Hf2TaWNi2Si6 (Cm)

This crystal was built from HfTiNiSi3 (Amm2; itself made from TiSi2 by substitution) by replacing 50% of the Ti by W in an ordered pattern, then replacing Ti by Ta.

The geometry is from r2SCAN (VASP, 500 eV cutoff) under symmetry constraints. Single-point runs followed with the hybrid HSE06 (VASP). Values from PBEsol (VASP) and the machine-learned potential SevenNet-0 follow a separate relaxation.

Computing times, on virtual CPUs of a shared Intel Xeon server
Method | k-points | One run
r2SCAN (VASP) | 6×6×5 | not given
r2SCAN (GPAW) | 6×6×5 | 7.8 min on 8 CPUs
PBEsol (VASP) | 6×6×5 | not given
MS0 (VASP) | 6×6×5 | not given
LAK (VASP) | 6×6×5 | not given
HSE06 (VASP) | 6×6×6 | not given
SevenNet-0 | n/a | under 1 s on 1 CPU
One run is the wall time to compute the 12-atom cell from scratch, at fixed geometry with those k-points, plus any analysis of its bands, orbitals and charges, which differs between methods. HSE06 (VASP) takes its exact exchange from every second k-point along each axis.

The properties listed below are for a state with no moment on Ni. HSE06 tends to make a metal's bands too wide and its moments too large, so a GGA is often nearer to measurement. The density of states is a broadened average over interpolated bands, and can be 20% or more from the value at the Fermi level itself. A review of the runs doubts the density of states, as the average over energy may be far from the value at the Fermi level itself, and can even change the other way.

The crystal is monoclinic (Cm). Its primitive cell in fractional coordinates:
a, b, c = 5.176, 5.176, 6.942 Å; α, β, γ = 100.87°, 100.87°, 89.42°
Si 0.4771 0.9771 0.9223
Si 0.9838 0.4838 0.9217
Si 0.1215 0.6215 0.4812
Si 0.619 0.119 0.4805
Si 0.1196 0.117 0.4743
Si 0.617 0.6196 0.4743
W 0.3003 0.8003 0.2021
Ta 0.7985 0.2985 0.1936
Ni 0.7817 0.7815 0.1255
Ni 0.2815 0.2817 0.1255
Hf 0.9506 0.9495 0.7994
Hf 0.4495 0.4506 0.7994

Formation energy (eV/atom): r2SCAN gives −0.395, PBEsol gives −0.485, SevenNet-0 gives −0.439
Volume per atom (Å³): r2SCAN gives 14.94, PBEsol gives 14.72, SevenNet-0 gives 15.39
Density of states within 0.4 eV of E_F (states/eV per atom): r2SCAN gives 0.44, HSE06 gives 0.31, PBEsol gives 0.47

It has no band gap in r2SCAN. It has none in HSE06 either.

At 0 K, SevenNet-0 finds a vibration that is very soft or unstable.